Relaxed structures: In4AlGaN6

One point defect at a time was put into In4AlGaN6: In vacancy (site 1 of 4); N interstitial. The perfect cell has 36 atoms. Its lattice was held, and the atoms relaxed.

A neutral In vacancy (site 1 of 4) in In4AlGaN6 (Cm), 36-atom cell, spin-polarized, relaxed in PBE:
35
Lattice="-2.0912 0 7.874 -6.3529 -5.1364 -0.0027 6.3529 -5.1364 0.0027" pbc="T T T"
In -3.012 -5.087 0.433
In 3.341 -3.474 0.436
Al 0.447 -8.589 0.831
Al 0.447 -5.108 0.831
Al 0.534 -1.712 0.854
N 1.071 -6.849 1.449
N -4.995 -5.114 1.352
N 1.358 -3.447 1.355
N -1.254 -8.583 1.713
N -1.254 -5.114 1.713
N -1.038 -1.712 1.853
In -1.446 -6.849 2.999
In 4.888 -5.154 3.017
In -1.465 -3.407 3.015
In 1.82 -6.849 3.497
In -4.551 -5.131 3.518
In 1.802 -3.43 3.521
N -3.36 -6.849 4.021
N 2.997 -5.142 4.033
N -3.356 -3.419 4.03
N -0.053 -6.849 4.675
N -6.391 -5.127 4.707
N -0.038 -3.434 4.71
Ga -0.147 -8.523 5.759
Ga -0.147 -5.174 5.759
Ga -0.093 -1.712 5.768
In -2.975 -6.849 6.162
In 3.41 -5.173 6.171
In -2.943 -3.388 6.168
N -1.816 -8.563 6.814
N -1.816 -5.134 6.814
N -1.767 -1.712 6.832
N 1.401 -5.046 6.897
N -4.952 -3.514 6.894
N -4.966 -6.849 7.04

A neutral N interstitial in In4AlGaN6 (Cm), 36-atom cell, spin-polarized, relaxed in PBE:
37
Lattice="-2.0912 0 7.874 -6.3529 -5.1364 -0.0027 6.3529 -5.1364 0.0027" pbc="T T T"
In 3.481 -6.78 0.306
In -3.014 -5.137 0.416
In 3.303 -3.411 0.367
Al 0.429 -4.87 0.792
Al 0.468 -1.705 0.827
Al 0.344 -8.833 0.882
N 1.591 -6.301 1.215
N 1.343 -3.303 1.34
N -5.005 -5.239 1.364
N -1.376 -8.715 1.681
N -1.235 -5.103 1.678
N -1.227 -1.738 1.699
N 0.943 -7.323 1.836
In -1.311 -6.903 2.91
In 4.859 -5.21 3.044
In -1.451 -3.433 3.015
In -4.529 -5.189 3.515
In 1.836 -3.407 3.488
In 1.794 -6.909 3.812
N -3.264 -6.869 3.987
N 2.962 -5.158 4.025
N -3.337 -3.482 4.039
N -6.4 -5.125 4.682
N -0.027 -3.401 4.66
N -0.121 -6.849 4.778
Ga -0.132 -5.1 5.747
Ga -0.107 -1.701 5.746
Ga -0.142 -8.568 5.804
In -2.915 -6.836 6.138
In 3.422 -5.092 6.126
In -2.956 -3.416 6.148
N -1.805 -5.087 6.799
N -1.807 -1.692 6.796
N -1.795 -8.558 6.88
N 1.419 -5.069 6.906
N -4.939 -6.822 6.97
N -4.963 -3.424 7.003
